Crystal record: CrAuPd6 (P4/mmm)

CrAuPd6 was built from CrPtPd6 (P4/mmm) by replacing Pt by Ir, then replacing Ir by Au.

PBEsol: plane-wave DFT (our DFT code), gave the structure
HSE06: hybrid DFT (our DFT code), relaxed for itself
MACE-MPA-0: machine-learned potential, relaxed for itself
r2SCAN-L: meta-GGA DFT (VASP), at the PBEsol geometry

Computing times, on virtual CPUs of a shared Intel Xeon server
Method | k-points | One run
PBEsol (our DFT code) | 6×6×9 | 1.9 min on 1 CPU
r2SCAN-L (VASP) | 6×6×9 | not given
r2SCAN (VASP) | 6×6×9 | not given
HSE06 (our DFT code) | 5×5×7 | 98 s on 8 CPUs
MACE-MPA-0 | n/a | under 1 s on 1 CPU
PBEsol+DMFT (w2dynamics) | 10×8×8 | not given
One run is the wall time to compute the 8-atom cell from scratch, at fixed geometry with those k-points, plus any analysis of its bands, orbitals and charges, which differs between methods. DMFT's k-points and times are for primitive cells, which can have fewer atoms, and one run covers its bands and all the iterations of its loop.

HSE06 tends to make a metal's bands too wide and its moments too large, so a GGA is often nearer to measurement. r2SCAN-L is an orbital-free form of r2SCAN, which takes the density's Laplacian in place of the kinetic energy density. The density of states is a broadened average over interpolated bands, and can be 20% or more from the value at the Fermi level itself. Bulk CrAuPd6 was computed with parallel spins. At its relaxed geometry under PBEsol, the lower of two antiparallel starts ends about 40 meV per magnetic atom lower, so the moment, gap and stability given are not the ground state's.

The crystal is tetragonal (P4/mmm). Its primitive cell in fractional coordinates:
a, b, c = 5.516, 5.516, 3.845 Å; α, β, γ = 90°, 90°, 90°
Cr 0 0 0
Pd 0 0.5 0
Pd 0.5 0 0
Pd 0.243 0.243 0.5
Pd 0.757 0.757 0.5
Pd 0.757 0.243 0.5
Pd 0.243 0.757 0.5
Au 0.5 0.5 0

Formation energy (eV/atom): PBEsol gives −0.049, HSE06 gives −0.163, MACE-MPA-0 gives −0.070
Spin moment per atom (μB): PBEsol gives 0.31, HSE06 gives 0.30, r2SCAN-L gives 0.38
Volume per atom (Å³): PBEsol gives 14.62, HSE06 gives 15.27, MACE-MPA-0 gives 15.58
Bulk modulus (GPa): PBEsol gives 194, MACE-MPA-0 gives 143
Density of states at E_F (states/eV per atom): PBEsol gives 1.41, HSE06 gives 0.63, r2SCAN-L gives 1.34
Shear modulus (GPa): PBEsol gives 59, MACE-MPA-0 gives 53
Debye temperature from elasticity (K): PBEsol gives 296, MACE-MPA-0 gives 284

It has no band gap in PBEsol, and the states at the Fermi level are mainly Pd d and Cr d. It has none in HSE06 either. Dynamical mean-field theory (PBEsol+DMFT in w2dynamics; U = 4.5 eV and J = 0.7 eV on Cr d; U = 5.1 eV and J = 0.7 eV on Pd d) describes the paramagnet at 600 K. Such results depend on U and J. The paramagnet is a metal whose carriers scatter strongly off the large moments of Cr, so no mass enhancement is given. It has unscreened d moments of up to 4.2 μB.

At 0 K, PBEsol finds no imaginary vibration at the zone centre.